Relaxed structures: MgPb2SnSe4

Hydrostatic pressure was applied to MgPb2SnSe4. The atoms and the lattice relaxed at each pressure.

MgPb2SnSe4 (C2/m), at 1 GPa, relaxed in HSE06 (our DFT code):
{"group": "C2/m", "cell": {"a": 13.974, "b": 4.183, "c": 7.29, "beta": 100.27}, "sites": [["Mg", "2a", 0, 0, 0], ["Pb", "4i", 0.2492, 0.5, 0.2445], ["Se", "4i", 0.1105, 0.5, 0.8872], ["Se", "4i", 0.1169, 0, 0.3534], ["Sn", "2d", 0, 0.5, 0.5]]}

MgPb2SnSe4 (C2/m), at 1 GPa, relaxed in PBEsol (our DFT code):
{"group": "C2/m", "cell": {"a": 13.859, "b": 4.148, "c": 7.207, "beta": 100.09}, "sites": [["Mg", "2a", 0, 0, 0], ["Pb", "4i", 0.2486, 0, 0.7535], ["Se", "4i", 0.1104, 0.5, 0.8864], ["Se", "4i", 0.1176, 0, 0.3555], ["Sn", "2d", 0, 0.5, 0.5]]}

MgPb2SnSe4 (C2/m), at 1 GPa, relaxed in r2SCAN (our DFT code):
{"group": "C2/m", "cell": {"a": 14.003, "b": 4.184, "c": 7.297, "beta": 100.3}, "sites": [["Mg", "2a", 0, 0, 0], ["Pb", "4i", 0.2496, 0.5, 0.2451], ["Se", "4i", 0.1104, 0.5, 0.8872], ["Se", "4i", 0.1168, 0, 0.3534], ["Sn", "2d", 0, 0.5, 0.5]]}

MgPb2SnSe4 (C2/m), at 1 GPa, relaxed in LDA (CP2K):
{"group": "C2/m", "cell": {"a": 13.708, "b": 4.113, "c": 7.129, "beta": 99.92}, "sites": [["Mg", "2a", 0, 0, 0], ["Pb", "4i", 0.2495, 0, 0.7536], ["Se", "4i", 0.1121, 0.5, 0.8851], ["Se", "4i", 0.1191, 0, 0.3587], ["Sn", "2d", 0, 0.5, 0.5]]}

MgPb2SnSe4 (C2/m), at 2 GPa, relaxed in HSE06 (our DFT code):
{"group": "C2/m", "cell": {"a": 13.901, "b": 4.159, "c": 7.246, "beta": 100.25}, "sites": [["Mg", "2a", 0, 0, 0], ["Pb", "4i", 0.2499, 0, 0.7548], ["Se", "4i", 0.1103, 0.5, 0.8873], ["Se", "4i", 0.1171, 0, 0.3536], ["Sn", "2d", 0, 0.5, 0.5]]}

MgPb2SnSe4 (C2/m), at 2 GPa, relaxed in PBEsol (our DFT code):
{"group": "C2/m", "cell": {"a": 13.793, "b": 4.125, "c": 7.165, "beta": 100.07}, "sites": [["Mg", "2a", 0, 0, 0], ["Pb", "4i", 0.248, 0, 0.7531], ["Se", "4i", 0.1102, 0.5, 0.8865], ["Se", "4i", 0.1176, 0, 0.3554], ["Sn", "2d", 0, 0.5, 0.5]]}

MgPb2SnSe4 (C2/m), at 2 GPa, relaxed in r2SCAN (our DFT code):
{"group": "C2/m", "cell": {"a": 13.932, "b": 4.159, "c": 7.254, "beta": 100.29}, "sites": [["Mg", "2a", 0, 0, 0], ["Pb", "4i", 0.2495, 0, 0.7543], ["Se", "4i", 0.1102, 0.5, 0.8873], ["Se", "4i", 0.117, 0, 0.3536], ["Sn", "2d", 0, 0.5, 0.5]]}

MgPb2SnSe4 (C2/m), at 2 GPa, relaxed in LDA (CP2K):
{"group": "C2/m", "cell": {"a": 13.644, "b": 4.092, "c": 7.088, "beta": 99.89}, "sites": [["Mg", "2a", 0, 0, 0], ["Pb", "4i", 0.249, 0, 0.7533], ["Se", "4i", 0.112, 0.5, 0.8851], ["Se", "4i", 0.1191, 0, 0.3586], ["Sn", "2d", 0, 0.5, 0.5]]}

MgPb2SnSe4 (C2/m), at 3 GPa, relaxed in HSE06 (our DFT code):
{"group": "C2/m", "cell": {"a": 13.835, "b": 4.136, "c": 7.206, "beta": 100.24}, "sites": [["Mg", "2a", 0, 0, 0], ["Pb", "4i", 0.2492, 0, 0.7543], ["Se", "4i", 0.1101, 0.5, 0.8874], ["Se", "4i", 0.1172, 0, 0.3538], ["Sn", "2d", 0, 0.5, 0.5]]}

MgPb2SnSe4 (C2/m), at 3 GPa, relaxed in PBEsol (our DFT code):
{"group": "C2/m", "cell": {"a": 13.731, "b": 4.104, "c": 7.125, "beta": 100.05}, "sites": [["Mg", "2a", 0, 0, 0], ["Pb", "4i", 0.2475, 0, 0.7527], ["Se", "4i", 0.11, 0.5, 0.8867], ["Se", "4i", 0.1176, 0, 0.3553], ["Sn", "2d", 0, 0.5, 0.5]]}

MgPb2SnSe4 (C2/m), at 3 GPa, relaxed in r2SCAN (our DFT code):
{"group": "C2/m", "cell": {"a": 13.867, "b": 4.137, "c": 7.214, "beta": 100.28}, "sites": [["Mg", "2a", 0, 0, 0], ["Pb", "4i", 0.2488, 0, 0.7538], ["Se", "4i", 0.11, 0.5, 0.8874], ["Se", "4i", 0.1171, 0, 0.3537], ["Sn", "2d", 0, 0.5, 0.5]]}

MgPb2SnSe4 (C2/m), at 3 GPa, relaxed in LDA (CP2K):
{"group": "C2/m", "cell": {"a": 13.587, "b": 4.073, "c": 7.051, "beta": 99.86}, "sites": [["Mg", "2a", 0, 0, 0], ["Pb", "4i", 0.2486, 0, 0.7531], ["Se", "4i", 0.1118, 0.5, 0.8851], ["Se", "4i", 0.1191, 0, 0.3586], ["Sn", "2d", 0, 0.5, 0.5]]}
